Relaxed structures: Ti2RuZn

A uniaxial stress strained Ti2RuZn along [001]. Positive strain is tensile. The atoms and the rest of the lattice relaxed, so that the only stress is the imposed one.

Ti2RuZn (P4/mmm), relaxed in rev-vdW-DF2 (VASP):
{"group": "P4/mmm", "cell": {"a": 3.082, "c": 6.226}, "sites": [["Ru", "1c", 0.5, 0.5, 0], ["Ti", "2g", 0, 0, 0.2414], ["Zn", "1d", 0.5, 0.5, 0.5]]}

Ti2RuZn (P4/mmm), relaxed in MS1 (VASP):
{"group": "P4/mmm", "cell": {"a": 3.085, "c": 6.231}, "sites": [["Ru", "1c", 0.5, 0.5, 0], ["Ti", "2g", 0, 0, 0.2429], ["Zn", "1d", 0.5, 0.5, 0.5]]}

Ti2RuZn (P4/mmm), -2% uniaxial strain along [001], relaxed in r2SCAN (our DFT code):
{"group": "P4/mmm", "cell": {"a": 3.107, "c": 6.094}, "sites": [["Ru", "1c", 0.5, 0.5, 0], ["Ti", "2g", 0, 0, 0.2439], ["Zn", "1d", 0.5, 0.5, 0.5]]}

Ti2RuZn (P4/mmm), -2% uniaxial strain along [001], relaxed in PBEsol (our DFT code):
{"group": "P4/mmm", "cell": {"a": 3.085, "c": 6.06}, "sites": [["Ru", "1c", 0.5, 0.5, 0], ["Ti", "2g", 0, 0, 0.2435], ["Zn", "1d", 0.5, 0.5, 0.5]]}

Ti2RuZn (P4/mmm), -2% uniaxial strain along [001], relaxed in rev-vdW-DF2 (VASP):
{"group": "P4/mmm", "cell": {"a": 3.102, "c": 6.101}, "sites": [["Ru", "1c", 0.5, 0.5, 0], ["Ti", "2g", 0, 0, 0.2432], ["Zn", "1d", 0.5, 0.5, 0.5]]}

Ti2RuZn (P4/mmm), -2% uniaxial strain along [001], relaxed in MS1 (VASP):
{"group": "P4/mmm", "cell": {"a": 3.104, "c": 6.107}, "sites": [["Ru", "1c", 0.5, 0.5, 0], ["Ti", "2g", 0, 0, 0.2446], ["Zn", "1d", 0.5, 0.5, 0.5]]}

Ti2RuZn (P4/mmm), -2% uniaxial strain along [001], relaxed in HSE06 (our DFT code):
{"group": "P4/mmm", "cell": {"a": 3.093, "c": 6.122}, "sites": [["Ru", "1c", 0.5, 0.5, 0], ["Ti", "2g", 0, 0, 0.2428], ["Zn", "1d", 0.5, 0.5, 0.5]]}

Ti2RuZn (P4/mmm), -1% uniaxial strain along [001], relaxed in r2SCAN (our DFT code):
{"group": "P4/mmm", "cell": {"a": 3.097, "c": 6.156}, "sites": [["Ru", "1c", 0.5, 0.5, 0], ["Ti", "2g", 0, 0, 0.243], ["Zn", "1d", 0.5, 0.5, 0.5]]}

Ti2RuZn (P4/mmm), -1% uniaxial strain along [001], relaxed in PBEsol (our DFT code):
{"group": "P4/mmm", "cell": {"a": 3.075, "c": 6.121}, "sites": [["Ru", "1c", 0.5, 0.5, 0], ["Ti", "2g", 0, 0, 0.2426], ["Zn", "1d", 0.5, 0.5, 0.5]]}

Ti2RuZn (P4/mmm), -1% uniaxial strain along [001], relaxed in rev-vdW-DF2 (VASP):
{"group": "P4/mmm", "cell": {"a": 3.092, "c": 6.163}, "sites": [["Ru", "1c", 0.5, 0.5, 0], ["Ti", "2g", 0, 0, 0.2423], ["Zn", "1d", 0.5, 0.5, 0.5]]}

Ti2RuZn (P4/mmm), -1% uniaxial strain along [001], relaxed in MS1 (VASP):
{"group": "P4/mmm", "cell": {"a": 3.094, "c": 6.169}, "sites": [["Ru", "1c", 0.5, 0.5, 0], ["Ti", "2g", 0, 0, 0.2439], ["Zn", "1d", 0.5, 0.5, 0.5]]}

Ti2RuZn (P4/mmm), -1% uniaxial strain along [001], relaxed in HSE06 (our DFT code):
{"group": "P4/mmm", "cell": {"a": 3.084, "c": 6.184}, "sites": [["Ru", "1c", 0.5, 0.5, 0], ["Ti", "2g", 0, 0, 0.2418], ["Zn", "1d", 0.5, 0.5, 0.5]]}

Ti2RuZn (P4/mmm), +1% uniaxial strain along [001], relaxed in r2SCAN (our DFT code):
{"group": "P4/mmm", "cell": {"a": 3.078, "c": 6.28}, "sites": [["Ru", "1c", 0.5, 0.5, 0], ["Ti", "2g", 0, 0, 0.2411], ["Zn", "1d", 0.5, 0.5, 0.5]]}

Ti2RuZn (P4/mmm), +1% uniaxial strain along [001], relaxed in PBEsol (our DFT code):
{"group": "P4/mmm", "cell": {"a": 3.056, "c": 6.245}, "sites": [["Ru", "1c", 0.5, 0.5, 0], ["Ti", "2g", 0, 0, 0.2407], ["Zn", "1d", 0.5, 0.5, 0.5]]}

Ti2RuZn (P4/mmm), +1% uniaxial strain along [001], relaxed in rev-vdW-DF2 (VASP):
{"group": "P4/mmm", "cell": {"a": 3.072, "c": 6.288}, "sites": [["Ru", "1c", 0.5, 0.5, 0], ["Ti", "2g", 0, 0, 0.2404], ["Zn", "1d", 0.5, 0.5, 0.5]]}

Ti2RuZn (P4/mmm), +1% uniaxial strain along [001], relaxed in MS1 (VASP):
{"group": "P4/mmm", "cell": {"a": 3.075, "c": 6.294}, "sites": [["Ru", "1c", 0.5, 0.5, 0], ["Ti", "2g", 0, 0, 0.2421], ["Zn", "1d", 0.5, 0.5, 0.5]]}

Ti2RuZn (P4/mmm), +1% uniaxial strain along [001], relaxed in HSE06 (our DFT code):
{"group": "P4/mmm", "cell": {"a": 3.066, "c": 6.309}, "sites": [["Ru", "1c", 0.5, 0.5, 0], ["Ti", "2g", 0, 0, 0.2396], ["Zn", "1d", 0.5, 0.5, 0.5]]}

Ti2RuZn (P4/mmm), +2% uniaxial strain along [001], relaxed in r2SCAN (our DFT code):
{"group": "P4/mmm", "cell": {"a": 3.069, "c": 6.342}, "sites": [["Ru", "1c", 0.5, 0.5, 0], ["Ti", "2g", 0, 0, 0.2401], ["Zn", "1d", 0.5, 0.5, 0.5]]}

Ti2RuZn (P4/mmm), +2% uniaxial strain along [001], relaxed in PBEsol (our DFT code):
{"group": "P4/mmm", "cell": {"a": 3.047, "c": 6.307}, "sites": [["Ru", "1c", 0.5, 0.5, 0], ["Ti", "2g", 0, 0, 0.2397], ["Zn", "1d", 0.5, 0.5, 0.5]]}

Ti2RuZn (P4/mmm), +2% uniaxial strain along [001], relaxed in rev-vdW-DF2 (VASP):
{"group": "P4/mmm", "cell": {"a": 3.063, "c": 6.35}, "sites": [["Ru", "1c", 0.5, 0.5, 0], ["Ti", "2g", 0, 0, 0.2394], ["Zn", "1d", 0.5, 0.5, 0.5]]}

Ti2RuZn (P4/mmm), +2% uniaxial strain along [001], relaxed in MS1 (VASP):
{"group": "P4/mmm", "cell": {"a": 3.066, "c": 6.356}, "sites": [["Ru", "1c", 0.5, 0.5, 0], ["Ti", "2g", 0, 0, 0.2412], ["Zn", "1d", 0.5, 0.5, 0.5]]}

Ti2RuZn (P4/mmm), +2% uniaxial strain along [001], relaxed in HSE06 (our DFT code):
{"group": "P4/mmm", "cell": {"a": 3.058, "c": 6.372}, "sites": [["Ru", "1c", 0.5, 0.5, 0], ["Ti", "2g", 0, 0, 0.2386], ["Zn", "1d", 0.5, 0.5, 0.5]]}

Ti2RuZn (P4/mmm), +2% uniaxial strain along [001], other dimensions held, relaxed in r2SCAN (our DFT code):
{"group": "P4/mmm", "cell": {"a": 3.088, "c": 6.342}, "sites": [["Ru", "1c", 0.5, 0.5, 0], ["Ti", "2g", 0, 0, 0.24], ["Zn", "1d", 0.5, 0.5, 0.5]]}

Ti2RuZn (P4/mmm), +2% uniaxial strain along [001], other dimensions held, relaxed in PBEsol (our DFT code):
{"group": "P4/mmm", "cell": {"a": 3.066, "c": 6.307}, "sites": [["Ru", "1c", 0.5, 0.5, 0], ["Ti", "2g", 0, 0, 0.2396], ["Zn", "1d", 0.5, 0.5, 0.5]]}

Ti2RuZn (P4/mmm), +2% uniaxial strain along [001], other dimensions held, relaxed in rev-vdW-DF2 (VASP):
{"group": "P4/mmm", "cell": {"a": 3.082, "c": 6.35}, "sites": [["Ru", "1c", 0.5, 0.5, 0], ["Ti", "2g", 0, 0, 0.2392], ["Zn", "1d", 0.5, 0.5, 0.5]]}

Ti2RuZn (P4/mmm), +2% uniaxial strain along [001], other dimensions held, relaxed in MS1 (VASP):
{"group": "P4/mmm", "cell": {"a": 3.085, "c": 6.356}, "sites": [["Ru", "1c", 0.5, 0.5, 0], ["Ti", "2g", 0, 0, 0.2411], ["Zn", "1d", 0.5, 0.5, 0.5]]}

Ti2RuZn (P4/mmm), +2% uniaxial strain along [001], other dimensions held, relaxed in HSE06 (our DFT code):
{"group": "P4/mmm", "cell": {"a": 3.075, "c": 6.372}, "sites": [["Ru", "1c", 0.5, 0.5, 0], ["Ti", "2g", 0, 0, 0.2385], ["Zn", "1d", 0.5, 0.5, 0.5]]}
